Orthorhombic EuRh2Sn4 from first principles

The starting structure is that of CePd2Sn4 (Cmcm), with Ce replaced by Eu, and Pd replaced by Rh.

VASP relaxed the atoms and the lattice in PBE+U, with PBE PAW potentials (Rh_pv, Sn_d, Eu), a 520 eV cutoff, Gaussian smearing of 0.1 eV, U = 6 eV on Eu f and 5×5×5 k-points along the computed cell's own vectors. The spins are collinear and spin–orbit coupling is left out, so no moment has an orbital part. An atom's moment is the part within a sphere round it, so the atoms' moments needn't add up to the cell's. In a test, a search of spin orders like the one below ended with antiparallel spins for three in four known antiferromagnets, and with parallel ones for seven in eight ferromagnets.

Computing times, on virtual CPUs of a shared server
Method | k-points | Work | Runs | Total CPU time
PBE+U (VASP) | 5×5×5 | 1 cell of 14 atoms, relaxed | 5 | 50 h
A total includes any relaxation, mostly from another method's geometry, and further runs for band edges, spin states, other properties or references, whose cells and meshes can differ.

The PBE+U formation energy is against the pure elements, each relaxed by the same method, and has no fitted corrections. In a test on known compounds, such values lay typically 0.05 eV per atom from measured enthalpies, and over 0.18 in one case of ten. It doesn't show whether the crystal is stable against other compounds.

The crystal is orthorhombic, Cmcm (No. 63), with a = 16.573 Å, b = 6.437 Å, c = 6.004 Å. These and the sites are of the conventional cell, and the computed one has 14 atoms.

Element | Site | Position | Spin moment in PBE+U (μB)
Rh | 8e | 0.1686, 0, 0 | −0.02
Sn | 8g | 0.2951, 0.1591, 1/4 | 0.00
Sn | 8g | 0.0923, 0.2914, 1/4 | 0.00
Eu | 4c | 0, 0.2066, 3/4 | 6.73

Net spin moment of the 14-atom cell: PBE+U gives 14.13 μB
Formation energy: PBE+U gives −0.550 eV/atom
Volume: PBE+U gives 22.88 Å³ per atom

In PBE+U the state given has parallel spins, and no gap or one of under 0.1 eV. Its spins started with sizes of 7 μB on Eu. The crystal was first relaxed from a start with parallel spins, and two other patterns of signs were then tried at that geometry. The first state is the one given. The nearest other had antiparallel spins that cancel, and lay within 1 meV per atom of Eu of it, above or below. So small a difference leaves the true order open. The relaxation kept the symmetry of the atoms and their starting spins. Any distortions of under 0.02 Å were then averaged out.